Computed properties of YNbInC (P63mc)

This crystal was built from ScNbInC (P63mc; itself made from Ti2AlC by substitution) by replacing Sc by Y.

How was it computed?
Structure relaxed by PBE in a DFT program. Relaxed separately: the machine-learned potential SevenNet-0 and r2SCAN.

Computing times, on virtual CPUs of a shared Intel Xeon (Granite Rapids) server
Method | k-points | One run
PBE | 13×13×3 | 84 s on 1 CPU
r2SCAN | 13×13×3 | 57 s on 1 CPU
SevenNet-0 | n/a | under 1 s on 1 CPU
One run is the wall time to compute the 8-atom cell from scratch, at fixed geometry with those k-points, plus any analysis of its bands, orbitals and charges, which differs between methods.

The density of states is a broadened average over interpolated bands, and can be 20% or more from the value at the Fermi level itself. The formation energy's elemental references include diamond-cubic C.

What does the calculation predict?
Formation energy (eV/atom): PBE gives −0.459, SevenNet-0 gives −0.459, r2SCAN gives −0.554
Volume per atom (Å³): PBE gives 18.76, SevenNet-0 gives 18.59, r2SCAN gives 18.62
Bulk modulus (GPa): SevenNet-0 gives 107
Density of states at E_F (states/eV per atom): PBE gives 0.42, r2SCAN gives 0.34

It has no band gap in PBE, and the states at the Fermi level are mainly Nb d and Y d.

What is known of its stability?
At 0 K, SevenNet-0 finds no imaginary vibration in a supercell of 32 atoms.

Where are the atoms?
The crystal is hexagonal (P63mc). Its primitive cell in fractional coordinates:
a, b, c = 3.353, 3.353, 15.42 Å; α, β, γ = 90°, 90°, 120°
C 0 0 0.9868
C 0 0 0.4868
Y 0.6667 0.3333 0.0842
Y 0.3333 0.6667 0.5842
Nb 0.3333 0.6667 0.9183
Nb 0.6667 0.3333 0.4183
In 0.3333 0.6667 0.2607
In 0.6667 0.3333 0.7607